Relaxed structures: Cs2PbSnI6

Biaxial strain was applied to Cs2PbSnI6 in the (001) plane. Positive strain is tensile. Indices refer to the conventional cell of the ordered crystal (Pmc21). The atoms and the rest of the lattice relaxed, so that the only stress is the imposed one.

Cs2PbSnI6 (Pmc21), -0.75% biaxial strain in the (001) plane, relaxed in LDA (VASP):
{"group": "Pmc2_1", "cell": {"a": 4.619, "b": 17.106, "c": 10.258}, "sites": [["Cs", "2a", 0, 0.0782, 0.9175], ["Cs", "2b", 0.5, 0.4211, 0.0823], ["I", "2a", 0, 0.133, 0.5317], ["I", "2a", 0, 0.2496, 0.1606], ["I", "2a", 0, 0.4667, 0.8011], ["I", "2b", 0.5, 0.0356, 0.2007], ["I", "2b", 0.5, 0.2474, 0.8439], ["I", "2b", 0.5, 0.3657, 0.4635], ["Pb", "2a", 0, 0.3103, 0.6588], ["Sn", "2b", 0.5, 0.1887, 0.3399]]}

Cs2PbSnI6 (Pmc21), +0.75% biaxial strain in the (001) plane, relaxed in LDA (VASP):
{"group": "Pmc2_1", "cell": {"a": 4.688, "b": 17.365, "c": 10.074}, "sites": [["Cs", "2a", 0, 0.0784, 0.915], ["Cs", "2b", 0.5, 0.4208, 0.0845], ["I", "2a", 0, 0.1335, 0.5323], ["I", "2a", 0, 0.2492, 0.1611], ["I", "2a", 0, 0.465, 0.8014], ["I", "2b", 0.5, 0.0373, 0.2004], ["I", "2b", 0.5, 0.2473, 0.8435], ["I", "2b", 0.5, 0.3651, 0.4632], ["Pb", "2a", 0, 0.3099, 0.6588], ["Sn", "2b", 0.5, 0.189, 0.34]]}

Cs2PbSnI6 (Pmc21), +1.5% biaxial strain in the (001) plane, relaxed in LDA (VASP):
{"group": "Pmc2_1", "cell": {"a": 4.723, "b": 17.494, "c": 9.989}, "sites": [["Cs", "2a", 0, 0.0784, 0.9139], ["Cs", "2b", 0.5, 0.4207, 0.0852], ["I", "2a", 0, 0.134, 0.5324], ["I", "2a", 0, 0.2491, 0.1612], ["I", "2a", 0, 0.4644, 0.8014], ["I", "2b", 0.5, 0.0382, 0.2003], ["I", "2b", 0.5, 0.2473, 0.8433], ["I", "2b", 0.5, 0.3647, 0.4633], ["Pb", "2a", 0, 0.3098, 0.6591], ["Sn", "2b", 0.5, 0.1892, 0.3399]]}

Cs2PbSnI6 (Pmc21), +1.5% biaxial strain in the (001) plane, other dimensions held, relaxed in LDA (VASP):
{"group": "Pmc2_1", "cell": {"a": 4.723, "b": 17.494, "c": 10.163}, "sites": [["Cs", "2a", 0, 0.0781, 0.9153], ["Cs", "2b", 0.5, 0.421, 0.0843], ["I", "2a", 0, 0.135, 0.5304], ["I", "2a", 0, 0.2488, 0.1618], ["I", "2a", 0, 0.4644, 0.8007], ["I", "2b", 0.5, 0.038, 0.2012], ["I", "2b", 0.5, 0.2477, 0.8424], ["I", "2b", 0.5, 0.3637, 0.465], ["Pb", "2a", 0, 0.3098, 0.6596], ["Sn", "2b", 0.5, 0.1892, 0.3391]]}
